Tetragonal ScPt5Ga2 from first principles

ScPt5Ga2 was built from ScPd5In2 (I4/mmm) by replacing Pd by Pt, then replacing In by Ga.

Method
VASP relaxed the cell in r2SCAN, with PBE PAW potentials (Sc_sv, Ga_d, Pt), a 450 eV cutoff, Gaussian smearing of 0.1 eV. A copy was also relaxed with the machine-learned potential PET-OMAD-S.

Computing times, on virtual CPUs of a shared Intel Xeon server
Method | k-points | One run
r2SCAN (VASP) | 10×10×10 | 3.5 min on 4 CPUs
SCAN+rVV10 (VASP) | 10×10×10 | 3.1 min on 4 CPUs
PET-OMAD-S | n/a | under 1 s on 1 CPU
One run is the wall time to compute the 8-atom cell from scratch, at fixed geometry with those k-points, plus any analysis of its bands, orbitals and charges, which differs between methods.

The density of states is a broadened average over interpolated bands, and can be 20% or more from the value at the Fermi level itself.

Properties
Property | r2SCAN | PET-OMAD-S
Formation energy (eV/atom) | −0.889 | −0.834
Volume per atom (Å³) | 15.27 | 15.00
Bulk modulus (GPa) | n/a | 194
Density of states at E_F (states/eV per atom) | 0.20 | n/a

It has no band gap in r2SCAN, and the states at the Fermi level are mainly Pt d.

Stability
At 0 K, PET-OMAD-S finds no imaginary vibration in a supercell of 32 atoms.

Structure
The crystal is tetragonal (I4/mmm). Its primitive cell in extended XYZ format, in Å:
8
Lattice="0 -4.0355 0 -4.0355 0 0 2.0177 -2.0177 -7.5024" pbc="T T T"
Sc 0 0 0
Pt -2.018 -2.018 0
Pt -2.018 -4.035 -5.454
Pt 0 -2.018 -2.048
Pt 0 -2.018 -5.454
Pt -2.018 -4.035 -2.048
Ga -2.018 -2.018 -3.695
Ga 0 -4.035 -3.807